Relaxed structures: OsHCl6

In OsHCl6, one Os atom in 4 was replaced by Mn, Tc or Ir. All runs used one cell of 32 atoms, in which the atoms and the lattice relaxed.

OsHCl6 (C2/m), spin-polarized, relaxed in r2SCAN+rVV10:
{"group": "C2/m", "cell": {"a": 6.174, "b": 10.473, "c": 6.025, "beta": 113.12}, "sites": [["Cl", "4i", 0.2137, 0, 0.7482], ["Cl", "8j", 0.243, 0.1536, 0.2356], ["H", "2c", 0, 0, 0.5], ["Os", "2a", 0, 0, 0]]}

OsHCl6 (C2/m), spin-polarized, relaxed in rVV10:
{"group": "C2/m", "cell": {"a": 6.154, "b": 10.431, "c": 6.097, "beta": 113.64}, "sites": [["Cl", "4i", 0.2175, 0, 0.7489], ["Cl", "8j", 0.2485, 0.1567, 0.2374], ["H", "2c", 0, 0, 0.5], ["Os", "2a", 0, 0, 0]]}

Mn substituting for Os in OsHCl6 (C2/m), 1 in 4, spin-polarized, relaxed in r2SCAN+rVV10:
{"group": "C2/m", "cell": {"a": 15.602, "b": 10.418, "c": 11.165, "beta": 128.35}, "sites": [["Cl", "4i", 0.0789, 0, 0.7006], ["Cl", "4i", 0.0808, 0.5, 0.2053], ["Cl", "4i", 0.1692, 0.5, 0.5456], ["Cl", "4i", 0.1711, 0, 0.0513], ["Cl", "8j", 0.0598, 0.1497, 0.1765], ["Cl", "8j", 0.0627, 0.3453, 0.6813], ["Cl", "8j", 0.1865, 0.1542, 0.5658], ["Cl", "8j", 0.1892, 0.3458, 0.073], ["H", "4i", 0.1216, 0.5, 0.3637], ["H", "4i", 0.1317, 0, 0.9014], ["Mn", "2a", 0, 0, 0], ["Os", "2d", 0, 0.5, 0.5], ["Os", "4i", 0.2437, 0, 0.7448]]}

Mn substituting for Os in OsHCl6 (C2/m), 1 in 4, spin-polarized, relaxed in rVV10:
{"group": "C2/m", "cell": {"a": 15.816, "b": 10.354, "c": 11.232, "beta": 129.24}, "sites": [["Cl", "4i", 0.0769, 0, 0.6974], ["Cl", "4i", 0.0789, 0.5, 0.2021], ["Cl", "4i", 0.171, 0.5, 0.5503], ["Cl", "4i", 0.1739, 0, 0.0577], ["Cl", "8j", 0.0601, 0.1528, 0.1788], ["Cl", "8j", 0.0636, 0.3417, 0.6843], ["Cl", "8j", 0.1841, 0.1576, 0.5625], ["Cl", "8j", 0.1876, 0.343, 0.0699], ["H", "4i", 0.1196, 0.5, 0.3574], ["H", "4i", 0.1344, 0, 0.9088], ["Mn", "2a", 0, 0, 0], ["Os", "2d", 0, 0.5, 0.5], ["Os", "4i", 0.2421, 0, 0.7437]]}

Tc substituting for Os in OsHCl6 (C2/m), 1 in 4, spin-polarized, relaxed in r2SCAN+rVV10:
{"group": "C2/m", "cell": {"a": 15.627, "b": 10.468, "c": 11.202, "beta": 128.41}, "sites": [["Cl", "4i", 0.0807, 0.5, 0.2074], ["Cl", "4i", 0.0809, 0, 0.7036], ["Cl", "4i", 0.1694, 0.5, 0.5461], ["Cl", "4i", 0.1746, 0, 0.049], ["Cl", "8j", 0.0615, 0.1535, 0.18], ["Cl", "8j", 0.0622, 0.3459, 0.6805], ["Cl", "8j", 0.1866, 0.1538, 0.5661], ["Cl", "8j", 0.1867, 0.3462, 0.0718], ["H", "4i", 0.1227, 0.5, 0.3677], ["H", "4i", 0.1334, 0, 0.8952], ["Os", "2d", 0, 0.5, 0.5], ["Os", "4i", 0.2462, 0, 0.7456], ["Tc", "2a", 0, 0, 0]]}

Tc substituting for Os in OsHCl6 (C2/m), 1 in 4, spin-polarized, relaxed in rVV10:
{"group": "C2/m", "cell": {"a": 15.843, "b": 10.415, "c": 11.284, "beta": 129.25}, "sites": [["Cl", "4i", 0.0788, 0, 0.6999], ["Cl", "4i", 0.079, 0.5, 0.2043], ["Cl", "4i", 0.1709, 0.5, 0.5501], ["Cl", "4i", 0.1772, 0, 0.0543], ["Cl", "8j", 0.0627, 0.1563, 0.1828], ["Cl", "8j", 0.0633, 0.3426, 0.6832], ["Cl", "8j", 0.1846, 0.157, 0.5628], ["Cl", "8j", 0.1854, 0.3432, 0.0691], ["H", "4i", 0.1206, 0.5, 0.3604], ["H", "4i", 0.1361, 0, 0.9027], ["Os", "2d", 0, 0.5, 0.5], ["Os", "4i", 0.2441, 0, 0.7445], ["Tc", "2a", 0, 0, 0]]}

Ir substituting for Os in OsHCl6 (C2/m), 1 in 4, spin-polarized, relaxed in r2SCAN+rVV10:
{"group": "C2/m", "cell": {"a": 15.512, "b": 10.431, "c": 11.162, "beta": 128.18}, "sites": [["Cl", "4i", 0.0796, 0, 0.7043], ["Cl", "4i", 0.0799, 0.5, 0.206], ["Cl", "4i", 0.17, 0, 0.0468], ["Cl", "4i", 0.1701, 0.5, 0.5451], ["Cl", "8j", 0.0621, 0.1556, 0.1804], ["Cl", "8j", 0.0626, 0.3455, 0.6809], ["Cl", "8j", 0.1871, 0.3462, 0.0698], ["Cl", "8j", 0.1872, 0.1545, 0.5685], ["H", "4i", 0.1232, 0.5, 0.3691], ["H", "4i", 0.129, 0, 0.8902], ["Ir", "2a", 0, 0, 0], ["Os", "2d", 0, 0.5, 0.5], ["Os", "4i", 0.2469, 0, 0.7475]]}

Ir substituting for Os in OsHCl6 (C2/m), 1 in 4, spin-polarized, relaxed in rVV10:
{"group": "C2/m", "cell": {"a": 15.714, "b": 10.389, "c": 11.242, "beta": 129.1}, "sites": [["Cl", "4i", 0.0772, 0, 0.7], ["Cl", "4i", 0.0783, 0.5, 0.2035], ["Cl", "4i", 0.1718, 0.5, 0.5496], ["Cl", "4i", 0.1729, 0, 0.0526], ["Cl", "8j", 0.0633, 0.1589, 0.1845], ["Cl", "8j", 0.064, 0.3422, 0.6839], ["Cl", "8j", 0.1848, 0.1577, 0.5647], ["Cl", "8j", 0.1856, 0.3435, 0.0678], ["H", "4i", 0.1208, 0.5, 0.3612], ["H", "4i", 0.1322, 0, 0.8999], ["Ir", "2a", 0, 0, 0], ["Os", "2d", 0, 0.5, 0.5], ["Os", "4i", 0.2442, 0, 0.7453]]}
